Relaxed structures: RhCoAl2

In RhCoAl2, one Co atom in 8 was replaced by Fe, Ga or Ru. All runs used one cell of 32 atoms, in which the atoms and the lattice relaxed.

RhCoAl2 (Fm-3m), relaxed in AM05 (VASP):
{"group": "Fm-3m", "cell": {"a": 5.808}, "sites": [["Al", "8c", 0.25, 0.25, 0.25], ["Co", "4a", 0, 0, 0], ["Rh", "4b", 0, 0, 0.5]]}

RhCoAl2 (Fm-3m), relaxed in r2SCAN+rVV10 (our DFT code):
{"group": "Fm-3m", "cell": {"a": 5.806}, "sites": [["Al", "8c", 0.25, 0.25, 0.25], ["Co", "4a", 0, 0, 0], ["Rh", "4b", 0, 0, 0.5]]}

RhCoAl2 (Fm-3m), relaxed in HISS (our DFT code):
{"group": "Fm-3m", "cell": {"a": 5.772}, "sites": [["Al", "8c", 0.25, 0.25, 0.25], ["Co", "4a", 0, 0, 0], ["Rh", "4b", 0, 0, 0.5]]}

Fe substituting for Co in RhCoAl2 (Fm-3m), 1 in 8, relaxed in r2SCAN (our DFT code):
{"group": "Fm-3m", "cell": {"a": 11.637}, "sites": [["Al", "32f", 0.1243, 0.1243, 0.1243], ["Al", "32f", 0.125, 0.125, 0.375], ["Co", "4b", 0, 0, 0.5], ["Co", "24d", 0, 0.25, 0.25], ["Fe", "4a", 0, 0, 0], ["Rh", "8c", 0.25, 0.25, 0.25], ["Rh", "24e", 0, 0, 0.2512]]}

Fe substituting for Co in RhCoAl2 (Fm-3m), 1 in 8, relaxed in PBEsol (GPAW):
{"group": "Fm-3m", "cell": {"a": 11.655}, "sites": [["Al", "32f", 0.1243, 0.1243, 0.1243], ["Al", "32f", 0.1251, 0.1251, 0.3749], ["Co", "4b", 0, 0, 0.5], ["Co", "24d", 0, 0.25, 0.25], ["Fe", "4a", 0, 0, 0], ["Rh", "8c", 0.25, 0.25, 0.25], ["Rh", "24e", 0, 0, 0.2512]]}

Fe substituting for Co in RhCoAl2 (Fm-3m), 1 in 8, relaxed in AM05 (VASP):
{"group": "Fm-3m", "cell": {"a": 11.617}, "sites": [["Al", "32f", 0.1243, 0.1243, 0.1243], ["Al", "32f", 0.125, 0.125, 0.375], ["Co", "4b", 0, 0, 0.5], ["Co", "24d", 0, 0.25, 0.25], ["Fe", "4a", 0, 0, 0], ["Rh", "8c", 0.25, 0.25, 0.25], ["Rh", "24e", 0, 0, 0.2512]]}

Fe substituting for Co in RhCoAl2 (Fm-3m), 1 in 8, relaxed in r2SCAN+rVV10 (our DFT code):
{"group": "Fm-3m", "cell": {"a": 11.613}, "sites": [["Al", "32f", 0.1243, 0.1243, 0.1243], ["Al", "32f", 0.125, 0.125, 0.375], ["Co", "4b", 0, 0, 0.5], ["Co", "24d", 0, 0.25, 0.25], ["Fe", "4a", 0, 0, 0], ["Rh", "8c", 0.25, 0.25, 0.25], ["Rh", "24e", 0, 0, 0.2512]]}

Fe substituting for Co in RhCoAl2 (Fm-3m), 1 in 8, relaxed in HSE06 (our DFT code):
{"group": "Fm-3m", "cell": {"a": 11.598}, "sites": [["Al", "32f", 0.1242, 0.1242, 0.1242], ["Al", "32f", 0.1249, 0.1249, 0.3751], ["Co", "4b", 0, 0, 0.5], ["Co", "24d", 0, 0.25, 0.25], ["Fe", "4a", 0, 0, 0], ["Rh", "8c", 0.25, 0.25, 0.25], ["Rh", "24e", 0, 0, 0.2512]]}

Fe substituting for Co in RhCoAl2 (Fm-3m), 1 in 8, relaxed in HISS (our DFT code):
{"group": "Fm-3m", "cell": {"a": 11.546}, "sites": [["Al", "32f", 0.1243, 0.1243, 0.1243], ["Al", "32f", 0.1249, 0.1249, 0.3751], ["Co", "4b", 0, 0, 0.5], ["Co", "24d", 0, 0.25, 0.25], ["Fe", "4a", 0, 0, 0], ["Rh", "8c", 0.25, 0.25, 0.25], ["Rh", "24e", 0, 0, 0.2512]]}

Ga substituting for Co in RhCoAl2 (Fm-3m), 1 in 8, relaxed in r2SCAN (our DFT code):
{"group": "Fm-3m", "cell": {"a": 11.712}, "sites": [["Al", "32f", 0.1236, 0.1236, 0.3764], ["Al", "32f", 0.1288, 0.1288, 0.1288], ["Co", "4b", 0, 0, 0.5], ["Co", "24d", 0, 0.25, 0.25], ["Ga", "4a", 0, 0, 0], ["Rh", "8c", 0.25, 0.25, 0.25], ["Rh", "24e", 0, 0, 0.2488]]}

Ga substituting for Co in RhCoAl2 (Fm-3m), 1 in 8, relaxed in PBEsol (GPAW):
{"group": "Fm-3m", "cell": {"a": 11.733}, "sites": [["Al", "32f", 0.1235, 0.1235, 0.3765], ["Al", "32f", 0.1292, 0.1292, 0.1292], ["Co", "4b", 0, 0, 0.5], ["Co", "24d", 0, 0.25, 0.25], ["Ga", "4a", 0, 0, 0], ["Rh", "8c", 0.25, 0.25, 0.25], ["Rh", "24e", 0, 0, 0.2484]]}

Ga substituting for Co in RhCoAl2 (Fm-3m), 1 in 8, relaxed in AM05 (VASP):
{"group": "Fm-3m", "cell": {"a": 11.692}, "sites": [["Al", "32f", 0.1236, 0.1236, 0.3764], ["Al", "32f", 0.1289, 0.1289, 0.1289], ["Co", "4b", 0, 0, 0.5], ["Co", "24d", 0, 0.25, 0.25], ["Ga", "4a", 0, 0, 0], ["Rh", "8c", 0.25, 0.25, 0.25], ["Rh", "24e", 0, 0, 0.2485]]}

Ga substituting for Co in RhCoAl2 (Fm-3m), 1 in 8, relaxed in r2SCAN+rVV10 (our DFT code):
{"group": "Fm-3m", "cell": {"a": 11.687}, "sites": [["Al", "32f", 0.1236, 0.1236, 0.3764], ["Al", "32f", 0.1288, 0.1288, 0.1288], ["Co", "4b", 0, 0, 0.5], ["Co", "24d", 0, 0.25, 0.25], ["Ga", "4a", 0, 0, 0], ["Rh", "8c", 0.25, 0.25, 0.25], ["Rh", "24e", 0, 0, 0.2488]]}

Ga substituting for Co in RhCoAl2 (Fm-3m), 1 in 8, relaxed in HSE06 (our DFT code):
{"group": "Fm-3m", "cell": {"a": 11.675}, "sites": [["Al", "32f", 0.1233, 0.1233, 0.3767], ["Al", "32f", 0.1288, 0.1288, 0.1288], ["Co", "4b", 0, 0, 0.5], ["Co", "24d", 0, 0.25, 0.25], ["Ga", "4a", 0, 0, 0], ["Rh", "8c", 0.25, 0.25, 0.25], ["Rh", "24e", 0, 0, 0.2493]]}

Ga substituting for Co in RhCoAl2 (Fm-3m), 1 in 8, relaxed in HISS (our DFT code):
{"group": "Fm-3m", "cell": {"a": 11.622}, "sites": [["Al", "32f", 0.1233, 0.1233, 0.3767], ["Al", "32f", 0.1288, 0.1288, 0.1288], ["Co", "4b", 0, 0, 0.5], ["Co", "24d", 0, 0.25, 0.25], ["Ga", "4a", 0, 0, 0], ["Rh", "8c", 0.25, 0.25, 0.25], ["Rh", "24e", 0, 0, 0.2496]]}

Ru substituting for Co in RhCoAl2 (Fm-3m), 1 in 8, relaxed in r2SCAN (our DFT code):
{"group": "Fm-3m", "cell": {"a": 11.673}, "sites": [["Al", "32f", 0.1247, 0.1247, 0.3753], ["Al", "32f", 0.1257, 0.1257, 0.1257], ["Co", "4b", 0, 0, 0.5], ["Co", "24d", 0, 0.25, 0.25], ["Rh", "8c", 0.25, 0.25, 0.25], ["Rh", "24e", 0, 0, 0.2522], ["Ru", "4a", 0, 0, 0]]}

Ru substituting for Co in RhCoAl2 (Fm-3m), 1 in 8, relaxed in PBEsol (GPAW):
{"group": "Fm-3m", "cell": {"a": 11.688}, "sites": [["Al", "32f", 0.1248, 0.1248, 0.3752], ["Al", "32f", 0.1258, 0.1258, 0.1258], ["Co", "4b", 0, 0, 0.5], ["Co", "24d", 0, 0.25, 0.25], ["Rh", "8c", 0.25, 0.25, 0.25], ["Rh", "24e", 0, 0, 0.252], ["Ru", "4a", 0, 0, 0]]}

Ru substituting for Co in RhCoAl2 (Fm-3m), 1 in 8, relaxed in AM05 (VASP):
{"group": "Fm-3m", "cell": {"a": 11.652}, "sites": [["Al", "32f", 0.1248, 0.1248, 0.3752], ["Al", "32f", 0.1258, 0.1258, 0.1258], ["Co", "4b", 0, 0, 0.5], ["Co", "24d", 0, 0.25, 0.25], ["Rh", "8c", 0.25, 0.25, 0.25], ["Rh", "24e", 0, 0, 0.2519], ["Ru", "4a", 0, 0, 0]]}

Ru substituting for Co in RhCoAl2 (Fm-3m), 1 in 8, relaxed in r2SCAN+rVV10 (our DFT code):
{"group": "Fm-3m", "cell": {"a": 11.648}, "sites": [["Al", "32f", 0.1247, 0.1247, 0.3753], ["Al", "32f", 0.1257, 0.1257, 0.1257], ["Co", "4b", 0, 0, 0.5], ["Co", "24d", 0, 0.25, 0.25], ["Rh", "8c", 0.25, 0.25, 0.25], ["Rh", "24e", 0, 0, 0.2522], ["Ru", "4a", 0, 0, 0]]}

Ru substituting for Co in RhCoAl2 (Fm-3m), 1 in 8, relaxed in HSE06 (our DFT code):
{"group": "Fm-3m", "cell": {"a": 11.633}, "sites": [["Al", "32f", 0.1247, 0.1247, 0.3753], ["Al", "32f", 0.1254, 0.1254, 0.1254], ["Co", "4b", 0, 0, 0.5], ["Co", "24d", 0, 0.25, 0.25], ["Rh", "8c", 0.25, 0.25, 0.25], ["Rh", "24e", 0, 0, 0.2525], ["Ru", "4a", 0, 0, 0]]}

Ru substituting for Co in RhCoAl2 (Fm-3m), 1 in 8, relaxed in HISS (our DFT code):
{"group": "Fm-3m", "cell": {"a": 11.581}, "sites": [["Al", "32f", 0.1247, 0.1247, 0.3753], ["Al", "32f", 0.1255, 0.1255, 0.1255], ["Co", "4b", 0, 0, 0.5], ["Co", "24d", 0, 0.25, 0.25], ["Rh", "8c", 0.25, 0.25, 0.25], ["Rh", "24e", 0, 0, 0.2526], ["Ru", "4a", 0, 0, 0]]}
